Tetragonal Sr2Pb2ZrSnTi2O12 from first principles

This crystal was modelled from BaPbZrTiO6 (P4mm) by replacing Ba by Sr, then replacing 50% of the Zr by Sn in an ordered pattern.

We optimised the atoms and lattice with plane-wave PBEsol in VASP, keeping the symmetry. We then ran local-orbital PBEsol+U (SIESTA; U = 2.5 eV on Ti 3d) and r2SCAN (VASP) on the result. For comparison we relaxed it with the machine-learned potential MACE-MPA-0.

Computing times, on virtual CPUs of a shared server
Method | k-points | One run
PBEsol (VASP) | 4×4×4 | not given
PBEsol+U (SIESTA) | 4×4×4 | 3.8 min on 4 CPUs
r2SCAN (VASP) | 4×4×4 | not given
MACE-MPA-0 | n/a | under 1 s on 1 CPU
One run is the wall time to compute the 20-atom cell from scratch, at fixed geometry with those k-points, plus any analysis of its bands, orbitals and charges, which differs between methods.

A machine-learned potential finds that this structure, once disturbed, distorts and gains at least 15 meV per atom. Spin-orbit coupling is left out of the properties listed below, though the crystal holds Pb.

Tetragonal, I4mm (No. 107), with a = 5.651 Å, c = 16.279 Å
O 8c (0.249, 0.249, 0.1518), 8c (0.250, 0.250, 0.3897), 2a (0, 0, 0.0097), 2a (0, 0, 0.5080), 2a (0, 0, 0.2711), 2a (0, 0, 0.7720)
Ti 2a (0, 0, 0.3825), 2a (0, 0, 0.8832)
Sn 2a (0, 0, 0.1353)
Zr 2a (0, 0, 0.6321)
Sr 4b (0, 1/2, 0.2572)
Pb 4b (0, 1/2, 0.4927)

Zr has 6 O at 2.02 to 2.28 Å; Ti has 6 O at 1.81 to 2.06 Å; Sn has 6 O at 2.01 to 2.21 Å.

Method | Band gap (eV) | Formation energy (eV/atom) | Volume per atom (Å³)
PBEsol | 1.78 | −2.638 | 13.00
PBEsol+U | 2.14 | n/a | n/a
MACE-MPA-0 | n/a | −2.667 | 13.56
r2SCAN | 2.20 | n/a | n/a

In PBEsol the gap is direct in this ordered cell; the valence edge is mainly O p; the conduction edge is mainly Ti d.

At 0 K, MACE-MPA-0 finds it unstable, with imaginary vibration at the zone centre (down to 106i cm⁻¹).